Relaxed structures: YCrO3

The atoms and the lattice relaxed at zero pressure.

YCrO3 (Pnma), spin-polarized, relaxed in PBE+U (VASP):
{"group": "Pnma", "cell": {"a": 5.599, "b": 7.651, "c": 5.306}, "sites": [["Cr", "4a", 0, 0, 0], ["O", "4c", 0.0414, 0.75, 0.1128], ["O", "8d", 0.1974, 0.5577, 0.6928], ["Y", "4c", 0.0671, 0.25, 0.4812]]}
